Relaxed structures: HfTiSe4

In HfTiSe4, every Hf atom was replaced by Zr or Sn. Each began in the structure of HfTiSe4, and the atoms and the lattice relaxed within its symmetry.

ZrTiSe4 (C2), relaxed in r2SCAN+D3(BJ):
{"group": "C2", "cell": {"a": 12.716, "b": 7.341, "c": 13.75, "beta": 117.53}, "sites": [["Se", "4c", 0.016, 0.3819, 0.8708], ["Se", "4c", 0.0163, 0.8641, 0.8723], ["Se", "4c", 0.0217, 0.1131, 0.3749], ["Se", "4c", 0.0262, 0.6309, 0.3759], ["Se", "4c", 0.2249, 0.6238, 0.1286], ["Se", "4c", 0.2268, 0.8741, 0.6203], ["Se", "4c", 0.2329, 0.1259, 0.1326], ["Se", "4c", 0.2348, 0.3768, 0.6244], ["Ti", "2a", 0, 0.628, 0], ["Ti", "2b", 0, 0.8826, 0.5], ["Ti", "4c", 0.2456, 0.6199, 0.5006], ["Zr", "2a", 0, 0.126, 0], ["Zr", "2b", 0, 0.3731, 0.5], ["Zr", "4c", 0.2487, 0.3739, 0.9989]]}

ZrTiSe4 (C2), relaxed in rVV10:
{"group": "C2", "cell": {"a": 12.851, "b": 7.416, "c": 13.834, "beta": 117.67}, "sites": [["Se", "4c", 0.0954, 0.3772, 0.3695], ["Se", "4c", 0.0993, 0.8729, 0.3654], ["Se", "4c", 0.1057, 0.6263, 0.878], ["Se", "4c", 0.1087, 0.1222, 0.8731], ["Se", "4c", 0.1444, 0.1377, 0.6295], ["Se", "4c", 0.147, 0.3876, 0.1277], ["Se", "4c", 0.1475, 0.6212, 0.632], ["Se", "4c", 0.152, 0.871, 0.1265], ["Ti", "2a", 0, 0.6137, 0], ["Ti", "2b", 0, 0.3667, 0.5], ["Ti", "4c", 0.2426, 0.8829, 0.9992], ["Zr", "2a", 0, 0.1277, 0], ["Zr", "2b", 0, 0.873, 0.5], ["Zr", "4c", 0.2488, 0.6276, 0.5021]]}

SnTiSe4 (C2), relaxed in rVV10:
{"group": "C2", "cell": {"a": 13.19, "b": 7.629, "c": 13.657, "beta": 118.86}, "sites": [["Se", "4c", 0.0118, 0.3867, 0.8655], ["Se", "4c", 0.0127, 0.86, 0.8682], ["Se", "4c", 0.0257, 0.1041, 0.3734], ["Se", "4c", 0.0269, 0.6348, 0.3762], ["Se", "4c", 0.2241, 0.6294, 0.1328], ["Se", "4c", 0.2274, 0.8713, 0.6255], ["Se", "4c", 0.2356, 0.1253, 0.1377], ["Se", "4c", 0.2399, 0.37, 0.6253], ["Sn", "2a", 0, 0.1219, 0], ["Sn", "2b", 0, 0.3638, 0.5], ["Sn", "4c", 0.2486, 0.8776, 0.9973], ["Ti", "2a", 0, 0.6111, 0], ["Ti", "2b", 0, 0.878, 0.5], ["Ti", "4c", 0.2455, 0.6426, 0.5038]]}
